Relaxed structures: Cd2SSe

In Cd2SSe, every Cd atom was replaced by Mg, Ni or Zn. Each began in the structure of Cd2SSe, and the atoms and the lattice relaxed within its symmetry.

Cd2SSe (R-3m), relaxed in WC (GPAW):
{"group": "R-3m", "cell": {"a": 3.895, "c": 19.132}, "sites": [["Cd", "6c", 0, 0, 0.2467], ["S", "3b", 0, 0, 0.5], ["Se", "3a", 0, 0, 0]]}

Cd2SSe (R-3m), relaxed in TPSS (VASP):
{"group": "R-3m", "cell": {"a": 3.957, "c": 19.416}, "sites": [["Cd", "6c", 0, 0, 0.2468], ["S", "3b", 0, 0, 0.5], ["Se", "3a", 0, 0, 0]]}

Cd2SSe (R-3m), relaxed in vdW-DF (SIESTA):
{"group": "R-3m", "cell": {"a": 4.035, "c": 19.819}, "sites": [["Cd", "6c", 0, 0, 0.2465], ["S", "3b", 0, 0, 0.5], ["Se", "3a", 0, 0, 0]]}

Mg2SSe (R-3m), relaxed in vdW-DF (SIESTA):
{"group": "R-3m", "cell": {"a": 3.859, "c": 18.907}, "sites": [["Mg", "6c", 0, 0, 0.2468], ["S", "3b", 0, 0, 0.5], ["Se", "3a", 0, 0, 0]]}

Ni2SSe (R-3m), relaxed in PBEsol (VASP):
{"group": "R-3m", "cell": {"a": 3.403, "c": 16.25}, "sites": [["Ni", "6c", 0, 0, 0.2387], ["S", "3b", 0, 0, 0.5], ["Se", "3a", 0, 0, 0]]}

Ni2SSe (R-3m), relaxed in WC (GPAW):
{"group": "R-3m", "cell": {"a": 3.408, "c": 16.342}, "sites": [["Ni", "6c", 0, 0, 0.2392], ["S", "3b", 0, 0, 0.5], ["Se", "3a", 0, 0, 0]]}

Ni2SSe (R-3m), relaxed in TPSS (VASP):
{"group": "R-3m", "cell": {"a": 3.431, "c": 16.62}, "sites": [["Ni", "6c", 0, 0, 0.2405], ["S", "3b", 0, 0, 0.5], ["Se", "3a", 0, 0, 0]]}

Ni2SSe (R-3m), relaxed in vdW-DF (SIESTA):
{"group": "R-3m", "cell": {"a": 3.55, "c": 16.742}, "sites": [["Ni", "6c", 0, 0, 0.2353], ["S", "3b", 0, 0, 0.5], ["Se", "3a", 0, 0, 0]]}

Zn2SSe (R-3m), unstable to distortion according to a learned potential, relaxed in WC (GPAW):
{"group": "R-3m", "cell": {"a": 3.631, "c": 17.947}, "sites": [["S", "3b", 0, 0, 0.5], ["Se", "3a", 0, 0, 0], ["Zn", "6c", 0, 0, 0.2458]]}

Zn2SSe (R-3m), unstable to distortion according to a learned potential, relaxed in vdW-DF (SIESTA):
{"group": "R-3m", "cell": {"a": 3.768, "c": 18.523}, "sites": [["S", "3b", 0, 0, 0.5], ["Se", "3a", 0, 0, 0], ["Zn", "6c", 0, 0, 0.2458]]}
